Relaxed structures: KFeAgF6

One point defect at a time was put into KFeAgF6: F vacancy (site 1 of 3); F vacancy (site 3 of 3); K interstitial. The perfect cell has 27 atoms. Its lattice was held, and the atoms relaxed.

KFeAgF6 (C2), spin-polarized, relaxed in PBEsol:
{"group": "C2", "cell": {"a": 5.886, "b": 9.713, "c": 5.293, "beta": 91.94}, "sites": [["Ag", "2b", 0, 0.6749, 0.5], ["F", "4c", 0.1174, 0.483, 0.6943], ["F", "4c", 0.1306, 0.2092, 0.7153], ["F", "4c", 0.2174, 0.8301, 0.6868], ["Fe", "2b", 0, 0.3356, 0.5], ["K", "2a", 0, 0.9971, 0]]}

KFeAgF6 (C2), spin-polarized, relaxed in r2SCAN:
{"group": "C2", "cell": {"a": 5.806, "b": 9.541, "c": 5.419, "beta": 92.17}, "sites": [["Ag", "2b", 0, 0.6711, 0.5], ["F", "4c", 0.1271, 0.4926, 0.6943], ["F", "4c", 0.1383, 0.2059, 0.7232], ["F", "4c", 0.2097, 0.8273, 0.6789], ["Fe", "2b", 0, 0.3323, 0.5], ["K", "2a", 0, 0.9973, 0]]}

KFeAgF6 (C2), spin-polarized, relaxed in r2SCAN+rVV10:
{"group": "C2", "cell": {"a": 5.788, "b": 9.524, "c": 5.275, "beta": 92.21}, "sites": [["Ag", "2b", 0, 0.6712, 0.5], ["F", "4c", 0.1262, 0.4926, 0.6999], ["F", "4c", 0.1397, 0.206, 0.7286], ["F", "4c", 0.2095, 0.8276, 0.6831], ["Fe", "2b", 0, 0.3324, 0.5], ["K", "2a", 0, 0.9963, 0]]}

A neutral F vacancy (site 1 of 3) in KFeAgF6 (C2), 27-atom cell, spin-polarized, relaxed in HSE06 (doubtful: the result may have an error that comes from the set-up or the analysis):
26
Lattice="-5.6426 0 -5.5393 -3.1075 -4.7599 5.5794 -3.1075 4.7599 5.5794" pbc="T T T"
K -5.762 -0.213 -0.043
F -6.688 1.685 1.497
F -3.883 -2.751 1.732
F -7.307 -1.483 1.708
F -3.666 -0.022 1.706
F -4.212 3.026 1.758
Fe -5.972 2.954 2.592
Fe -8.866 -1.631 2.737
Ag -8.961 1.538 2.778
Ag -2.966 1.621 2.776
Fe -3.02 -1.54 2.88
Ag -5.916 -2.956 3.09
F -7.645 2.971 3.641
F -10.599 -1.672 3.803
F -2.127 -0.02 3.786
F -8.227 -0.079 3.873
F -8.114 -2.851 3.964
F -2.268 -2.817 4.043
F -4.56 -1.283 3.961
F -5.099 2.368 4.109
K -6.121 0.183 5.598
K -11.609 -0.015 5.758
F -3.999 -2.892 7.118
F -4.125 -0.11 7.318
F -4.425 3.045 7.369
F -9.517 -0.158 7.469

A neutral F vacancy (site 1 of 3) in KFeAgF6 (C2), 27-atom cell, spin-polarized, relaxed in PBEsol (doubtful: the result may have an error that comes from the set-up or the analysis):
26
Lattice="-5.7117 0 -5.2845 -3.117 -4.8565 5.2935 -3.117 4.8565 5.2935" pbc="T T T"
K -5.84 -0.145 -0.077
F -6.741 1.81 1.344
F -3.898 -2.753 1.55
F -7.354 -1.596 1.509
F -9.686 -2.927 1.588
F -1.381 -1.657 1.623
F -9.725 -0.225 1.639
F -3.678 -0.084 1.621
F -4.307 3.333 1.735
Fe -6.038 3.055 2.484
Fe -8.897 -1.625 2.622
Ag -9.005 1.646 2.595
Ag -5.93 -3.085 2.707
Fe -3.044 -1.547 2.666
Ag -3.025 1.747 2.723
F -7.645 3.129 3.544
F -8.255 -0.157 3.638
F -8.022 -2.83 3.743
F -10.528 -1.694 3.741
F -4.706 -1.547 3.698
F -2.339 -0.174 3.706
F -2.336 -2.871 3.753
F -5.175 2.207 3.896
K -6.091 0.081 5.285
K -11.732 0.002 5.427
F -9.665 -0.117 7.086

A neutral F vacancy (site 1 of 3) in KFeAgF6 (C2), 27-atom cell, spin-polarized, relaxed in r2SCAN (doubtful: the result may have an error that comes from the set-up or the analysis):
26
Lattice="-5.6204 0 -5.3946 -3.0885 -4.7704 5.4268 -3.0885 4.7704 5.4268" pbc="T T T"
F -7.429 3.084 -1.676
K -5.717 -0.236 -0.043
K -8.564 4.696 0.134
F -6.598 1.654 1.506
F -3.925 -2.724 1.631
F -7.253 -1.512 1.633
F -3.633 -0.028 1.62
F -4.179 3.093 1.663
Fe -5.916 3.012 2.523
Fe -8.813 -1.65 2.664
Ag -8.899 1.538 2.709
Ag -2.963 1.643 2.703
Fe -3.019 -1.546 2.792
Ag -5.885 -2.997 2.99
F -7.584 2.991 3.571
F -2.149 -0.042 3.714
F -8.17 -0.112 3.794
F -8.043 -2.89 3.869
F -2.29 -2.851 3.93
F -4.582 -1.309 3.855
F -5.004 2.519 4.062
K -6.071 0.225 5.42
F -3.983 -2.901 6.902
F -4.088 -0.133 7.11
F -4.416 3.038 7.142
F -9.502 -0.134 7.216

A neutral F vacancy (site 1 of 3) in KFeAgF6 (C2), 27-atom cell, spin-polarized, relaxed in r2SCAN+rVV10 (doubtful: the result may have an error that comes from the set-up or the analysis):
26
Lattice="-5.6034 0 -5.2513 -3.0787 -4.7622 5.2819 -3.0787 4.7622 5.2819" pbc="T T T"
F -7.416 3.055 -1.604
F -7.845 -2.802 -1.36
K -5.716 -0.259 -0.056
F -3.596 -0.061 1.517
F -4.158 3.126 1.542
F -3.886 -2.769 1.592
F -7.241 -1.526 1.575
F -6.425 1.513 1.661
Fe -5.869 3.065 2.456
Fe -8.8 -1.663 2.602
Ag -2.994 1.652 2.594
Fe -3.004 -1.547 2.727
Ag -8.84 1.526 2.663
Ag -5.884 -3.056 2.854
F -7.524 2.975 3.519
F -4.599 -1.358 3.745
F -8.153 -0.144 3.741
F -2.22 -0.005 3.661
F -8.019 -2.924 3.778
F -4.902 2.821 4.021
K -6.01 0.266 5.206
K -3.089 4.675 5.288
F -4.004 -2.89 6.684
F -9.562 -0.169 6.903
F -4.074 -0.122 6.916
F -4.374 3.039 6.975

A neutral F vacancy (site 3 of 3) in KFeAgF6 (C2), 27-atom cell, spin-polarized, relaxed in HSE06:
26
Lattice="-5.6426 0 -5.5393 -3.1075 -4.7599 5.5794 -3.1075 4.7599 5.5794" pbc="T T T"
F -7.778 -0.32 -1.669
F -6.99 2.851 -1.384
K -6.004 0.6 0.145
K -8.591 4.642 0.053
F -4.489 2.987 1.349
F -3.738 -0.242 1.567
F -4.026 -2.948 1.737
F -9.31 -3.075 1.837
F -7.238 -1.183 1.783
F -7.253 2.265 1.992
Ag -2.854 1.735 2.685
Fe -5.722 3.239 2.689
Ag -5.821 -2.963 2.809
Fe -8.783 -1.564 2.819
Fe -3.034 -1.508 2.75
Ag -9.11 1.64 2.831
F -5.294 1.785 3.743
F -2.235 -3.028 3.776
F -4.646 -1.547 3.856
F -8.294 0.127 3.942
F -5.053 4.419 3.949
F -7.525 -2.664 3.953
K -6.089 -0.006 5.508
F -4.509 2.998 7.209
F -4.284 -0.397 7.387
F -9.726 0.028 7.5

A neutral F vacancy (site 3 of 3) in KFeAgF6 (C2), 27-atom cell, spin-polarized, relaxed in PBEsol:
26
Lattice="-5.7117 0 -5.2845 -3.117 -4.8565 5.2935 -3.117 4.8565 5.2935" pbc="T T T"
F -7.157 2.886 -1.346
K -8.713 4.778 0.02
K -6.09 0.539 0.128
F -4.426 3.088 1.232
F -3.689 -0.169 1.447
F -4.034 -2.844 1.517
F -7.371 -1.316 1.632
F -9.512 -3.083 1.675
F -7.148 2.194 2.044
Ag -2.865 1.727 2.495
Fe -5.71 3.309 2.542
Ag -5.916 -3.072 2.598
Fe -3.07 -1.53 2.591
Fe -8.884 -1.604 2.693
Ag -9.138 1.652 2.726
F -2.298 -2.982 3.61
F -4.66 -1.554 3.644
F -5.054 1.921 3.58
F -7.743 -2.769 3.711
F -2.261 -0.267 3.708
F -5.089 4.56 3.738
F -8.368 -0.032 3.8
K -6.073 0.068 5.193
F -4.544 3.099 6.854
F -4.247 -0.425 7.005
F -9.799 -0.143 7.039

A neutral F vacancy (site 3 of 3) in KFeAgF6 (C2), 27-atom cell, spin-polarized, relaxed in r2SCAN:
26
Lattice="-5.6204 0 -5.3946 -3.0885 -4.7704 5.4268 -3.0885 4.7704 5.4268" pbc="T T T"
F -7.702 -0.306 -1.676
F -6.979 2.763 -1.25
K -8.507 4.62 0.038
K -5.954 0.602 0.153
F -4.451 2.975 1.27
F -3.658 -0.167 1.426
F -4.022 -2.891 1.578
F -9.231 -3.106 1.806
F -7.235 -1.104 1.784
F -7.21 2.262 1.951
Fe -3.003 -1.481 2.601
Ag -2.82 1.757 2.593
Fe -5.676 3.241 2.621
Ag -5.792 -2.961 2.718
Ag -9.09 1.607 2.745
Fe -8.76 -1.582 2.805
F -5.188 1.768 3.635
F -2.29 -3.019 3.659
F -4.623 -1.48 3.692
F -4.981 4.439 3.85
F -7.474 -2.657 3.913
F -8.352 0.101 3.958
K -6.074 -0.009 5.341
F -4.482 2.96 6.908
F -4.368 -0.462 7.269
F -9.669 0.02 7.289

A neutral F vacancy (site 3 of 3) in KFeAgF6 (C2), 27-atom cell, spin-polarized, relaxed in r2SCAN+rVV10:
26
Lattice="-5.6034 0 -5.2513 -3.0787 -4.7622 5.2819 -3.0787 4.7622 5.2819" pbc="T T T"
F -7.629 -0.332 -1.69
F -6.964 2.692 -1.148
K -8.453 4.584 0.027
K -5.933 0.582 0.163
F -4.447 2.997 1.224
F -3.597 -0.142 1.274
F -4.051 -2.847 1.422
F -9.151 -3.1 1.753
F -7.227 -1.023 1.795
F -7.177 2.231 1.989
Fe -2.99 -1.473 2.448
Ag -2.781 1.763 2.474
Ag -5.779 -2.946 2.623
Fe -5.647 3.245 2.596
Ag -9.093 1.58 2.69
Fe -8.74 -1.584 2.787
F -2.357 -3.029 3.523
F -4.615 -1.422 3.526
F -5.067 1.784 3.583
F -4.959 4.472 3.79
F -7.425 -2.644 3.864
F -8.42 0.094 3.967
K -6.06 -0.007 5.177
F -4.466 2.889 6.633
F -4.412 -0.502 7.122
F -9.659 0.013 7.116
